Computed properties of Pt2GeSi2 (P21/m)

The starting structure is a calculated one from the Alexandria database (agm005831555).

How was it computed?
Structure relaxed by r2SCAN in our DFT code. Relaxed separately: PBEsol (our DFT code) and the machine-learned potential PET-MAD-S 1.6.

Computing times, on virtual CPUs of a shared AMD EPYC server
Method | k-points | One run
r2SCAN (our DFT code) | 6×9×4 | 87 s on 1 CPU
r2SCAN (VASP) | 6×9×4 | not given
PBEsol (our DFT code) | 6×9×4 | 84 s on 1 CPU
r2SCAN+SOC (our DFT code) | 6×9×4 | 72 s on 4 CPUs
r2SCAN-L (VASP) | 6×9×4 | not given
v2-sregTM (VASP) | 6×9×4 | not given
HSE06 (our DFT code) | 6×9×4 | 70 s on 6 CPUs
PET-MAD-S 1.6 | n/a | under 1 s on 1 CPU
One run is the wall time to compute the 10-atom cell from scratch, at fixed geometry with those k-points, plus any analysis of its bands, orbitals and charges, which differs between methods.

The density of states is a broadened average over interpolated bands, and can be 20% or more from the value at the Fermi level itself.

Where are the atoms?
The crystal is monoclinic (P21/m). Its primitive cell in POSCAR format:
Pt2GeSi2
1.0
5.9936 0 0.0279
0 3.6267 0
-0.3451 0 7.8653
Si Ge Pt
4 2 4
Direct
0.6884 0.75 0.9641
0.3116 0.25 0.0359
0.9149 0.75 0.7202
0.0851 0.25 0.2798
0.5675 0.75 0.3632
0.4325 0.25 0.6368
0.1852 0.75 0.4755
0.8148 0.25 0.5245
0.3001 0.75 0.8409
0.6999 0.25 0.1591

What does the calculation predict?
Property | Method and value
Formation energy (eV/atom) | r2SCAN gives −0.445, PBEsol gives −0.484, PET-MAD-S 1.6 gives −0.439
Volume per atom (Å³) | r2SCAN gives 17.10, PBEsol gives 16.90, PET-MAD-S 1.6 gives 17.02
Bulk modulus (GPa) | PBEsol gives 146, PET-MAD-S 1.6 gives 129
Density of states at E_F (states/eV per atom) | r2SCAN gives 0.30, PBEsol gives 0.31
Highest phonon at Γ (cm⁻¹) | PBEsol gives 421, PET-MAD-S 1.6 gives 432

It has no band gap in r2SCAN. It has none in HSE06 either.

What is known of its stability?
At 0 K, PBEsol finds no imaginary vibration at the zone centre, though PET-MAD-S 1.6 finds a vibration that is very soft or unstable.